Relaxed structures: TaCo2

In TaCo2, the spins of the Co atoms were started parallel, alternating in sign from one plane of Co to the next, or absent. The atoms, the lattice and the sizes of the moments relaxed in each state.

TaCo2 (P63/mmc), spins ferromagnetic, relaxed in PBE (VASP):
{"group": "P6_3/mmc", "cell": {"a": 4.76, "c": 7.738}, "sites": [["Co", "2a", 0, 0, 0], ["Co", "6h", 0.1682, 0.3365, 0.75], ["Ta", "4f", "1/3", "2/3", 0.0649]]}

TaCo2 (P63/mmc), spins alternating (11-20) planes, relaxed in PBE (VASP):
{"group": "P6_3/mmc", "cell": {"a": 4.75, "c": 7.754}, "sites": [["Co", "2a", 0, 0, 0], ["Co", "6h", 0.1677, 0.3354, 0.75], ["Ta", "4f", "1/3", "2/3", 0.0659]]}

TaCo2 (P63/mmc), no spin, relaxed in PBE (VASP):
{"group": "P6_3/mmc", "cell": {"a": 4.75, "c": 7.753}, "sites": [["Co", "2a", 0, 0, 0], ["Co", "6h", 0.1677, 0.3354, 0.75], ["Ta", "4f", "1/3", "2/3", 0.0659]]}
